Relaxed structures: CdGeP2

In CdGeP2, one Cd atom in 8 was replaced by Ti or Fe. All runs used one cell of 32 atoms, in which the atoms and the lattice relaxed.

Ti substituting for Cd in CdGeP2 (I-42d), 1 in 8, spin-polarized, relaxed in HSE06 (our DFT code):
{"group": "I-4", "cell": {"a": 8.142, "c": 21.633}, "sites": [["Cd", "2a", 0, 0, 0], ["Cd", "2c", 0, 0.5, 0.25], ["Cd", "2d", 0, 0.5, 0.75], ["Cd", "8g", 0.2462, 0.7522, 0.3763], ["Ge", "4e", 0, 0, 0.2493], ["Ge", "4f", 0, 0.5, 0.5007], ["Ge", "8g", 0.2496, 0.7499, 0.1252], ["P", "8g", 0.0149, 0.7661, 0.1868], ["P", "8g", 0.0164, 0.2668, 0.937], ["P", "8g", 0.0171, 0.7673, 0.6878], ["P", "8g", 0.0207, 0.2623, 0.4401], ["Ti", "2b", 0, 0, 0.5]]}

Ti substituting for Cd in CdGeP2 (I-42d), 1 in 8, spin-polarized, relaxed in PBEsol (our DFT code):
{"group": "I-4", "cell": {"a": 8.061, "c": 21.669}, "sites": [["Cd", "2a", 0, 0, 0], ["Cd", "2c", 0, 0.5, 0.25], ["Cd", "2d", 0, 0.5, 0.75], ["Cd", "8g", 0.2452, 0.7542, 0.377], ["Ge", "4e", 0, 0, 0.2485], ["Ge", "4f", 0, 0.5, 0.5013], ["Ge", "8g", 0.2491, 0.2495, 0.3746], ["P", "8g", 0.0115, 0.7629, 0.1862], ["P", "8g", 0.0144, 0.7654, 0.6884], ["P", "8g", 0.015, 0.2645, 0.9368], ["P", "8g", 0.0193, 0.2559, 0.4414], ["Ti", "2b", 0, 0, 0.5]]}

Ti substituting for Cd in CdGeP2 (I-42d), 1 in 8, spin-polarized, relaxed in r2SCAN (our DFT code):
{"group": "I-4", "cell": {"a": 8.129, "c": 21.653}, "sites": [["Cd", "2a", 0, 0, 0], ["Cd", "2c", 0, 0.5, 0.25], ["Cd", "2d", 0, 0.5, 0.75], ["Cd", "8g", 0.2459, 0.7527, 0.3764], ["Ge", "4e", 0, 0, 0.2491], ["Ge", "4f", 0, 0.5, 0.501], ["Ge", "8g", 0.2495, 0.2499, 0.3748], ["P", "8g", 0.0145, 0.7654, 0.1866], ["P", "8g", 0.0163, 0.2664, 0.9369], ["P", "8g", 0.0166, 0.767, 0.6881], ["P", "8g", 0.0201, 0.26, 0.4406], ["Ti", "2b", 0, 0, 0.5]]}

Ti substituting for Cd in CdGeP2 (I-42d), 1 in 8, spin-polarized, relaxed in r2SCAN+rVV10 (our DFT code):
{"group": "I-4", "cell": {"a": 8.103, "c": 21.562}, "sites": [["Cd", "2a", 0, 0, 0], ["Cd", "2c", 0, 0.5, 0.25], ["Cd", "2d", 0, 0.5, 0.75], ["Cd", "8g", 0.2457, 0.7528, 0.3765], ["Ge", "4e", 0, 0, 0.249], ["Ge", "4f", 0, 0.5, 0.501], ["Ge", "8g", 0.2495, 0.25, 0.3747], ["P", "8g", 0.0141, 0.7652, 0.1866], ["P", "8g", 0.0161, 0.2662, 0.9368], ["P", "8g", 0.0164, 0.7669, 0.6881], ["P", "8g", 0.0203, 0.2598, 0.4407], ["Ti", "2b", 0, 0, 0.5]]}

Ti substituting for Cd in CdGeP2 (I-42d), 1 in 8, spin-polarized, relaxed in LDA (CP2K):
{"group": "I-4", "cell": {"a": 7.995, "c": 21.476}, "sites": [["Cd", "2a", 0, 0, 0], ["Cd", "2c", 0, 0.5, 0.25], ["Cd", "2d", 0, 0.5, 0.75], ["Cd", "8g", 0.2447, 0.7544, 0.3771], ["Ge", "4e", 0, 0, 0.2485], ["Ge", "4f", 0, 0.5, 0.5013], ["Ge", "8g", 0.2491, 0.2494, 0.3746], ["P", "8g", 0.0123, 0.7636, 0.1861], ["P", "8g", 0.0152, 0.7662, 0.6884], ["P", "8g", 0.0157, 0.2653, 0.9367], ["P", "8g", 0.0206, 0.256, 0.4417], ["Ti", "2b", 0, 0, 0.5]]}

Fe substituting for Cd in CdGeP2 (I-42d), 1 in 8, spin-polarized, relaxed in HSE06 (our DFT code):
{"group": "I-4", "cell": {"a": 8.113, "c": 21.594}, "sites": [["Cd", "2a", 0, 0, 0], ["Cd", "2c", 0, 0.5, 0.25], ["Cd", "2d", 0, 0.5, 0.75], ["Cd", "8g", 0.2457, 0.7519, 0.3764], ["Fe", "2b", 0, 0, 0.5], ["Ge", "4e", 0, 0, 0.2482], ["Ge", "4f", 0, 0.5, 0.5006], ["Ge", "8g", 0.2474, 0.7525, 0.6243], ["P", "8g", 0.0162, 0.7681, 0.6882], ["P", "8g", 0.0166, 0.2671, 0.9369], ["P", "8g", 0.0167, 0.7644, 0.1859], ["P", "8g", 0.0182, 0.2572, 0.4417]]}

Fe substituting for Cd in CdGeP2 (I-42d), 1 in 8, spin-polarized, relaxed in PBEsol (our DFT code):
{"group": "I-4", "cell": {"a": 8.007, "c": 21.623}, "sites": [["Cd", "2a", 0, 0, 0], ["Cd", "2c", 0, 0.5, 0.25], ["Cd", "2d", 0, 0.5, 0.75], ["Cd", "8g", 0.2444, 0.753, 0.3771], ["Fe", "2b", 0, 0, 0.5], ["Ge", "4e", 0, 0, 0.2468], ["Ge", "4f", 0, 0.5, 0.5001], ["Ge", "8g", 0.2444, 0.7554, 0.6237], ["P", "8g", 0.0129, 0.7666, 0.6889], ["P", "8g", 0.015, 0.7604, 0.1847], ["P", "8g", 0.0151, 0.244, 0.4443], ["P", "8g", 0.0155, 0.2654, 0.9368]]}

Fe substituting for Cd in CdGeP2 (I-42d), 1 in 8, spin-polarized, relaxed in r2SCAN (our DFT code):
{"group": "I-4", "cell": {"a": 8.093, "c": 21.587}, "sites": [["Cd", "2a", 0, 0, 0], ["Cd", "2c", 0, 0.5, 0.25], ["Cd", "2d", 0, 0.5, 0.75], ["Cd", "8g", 0.2451, 0.7524, 0.3766], ["Fe", "2b", 0, 0, 0.5], ["Ge", "4e", 0, 0, 0.2475], ["Ge", "4f", 0, 0.5, 0.5006], ["Ge", "8g", 0.246, 0.7535, 0.624], ["P", "8g", 0.0155, 0.7681, 0.6886], ["P", "8g", 0.0165, 0.2669, 0.9368], ["P", "8g", 0.0167, 0.7632, 0.1853], ["P", "8g", 0.0173, 0.2528, 0.4428]]}

Fe substituting for Cd in CdGeP2 (I-42d), 1 in 8, spin-polarized, relaxed in r2SCAN+rVV10 (our DFT code):
{"group": "I-4", "cell": {"a": 8.068, "c": 21.493}, "sites": [["Cd", "2a", 0, 0, 0], ["Cd", "2c", 0, 0.5, 0.25], ["Cd", "2d", 0, 0.5, 0.75], ["Cd", "8g", 0.245, 0.7525, 0.3766], ["Fe", "2b", 0, 0, 0.5], ["Ge", "4e", 0, 0, 0.2474], ["Ge", "4f", 0, 0.5, 0.5006], ["Ge", "8g", 0.2459, 0.7537, 0.624], ["P", "8g", 0.0154, 0.768, 0.6886], ["P", "8g", 0.0164, 0.2668, 0.9368], ["P", "8g", 0.0166, 0.763, 0.1852], ["P", "8g", 0.0172, 0.2524, 0.4429]]}
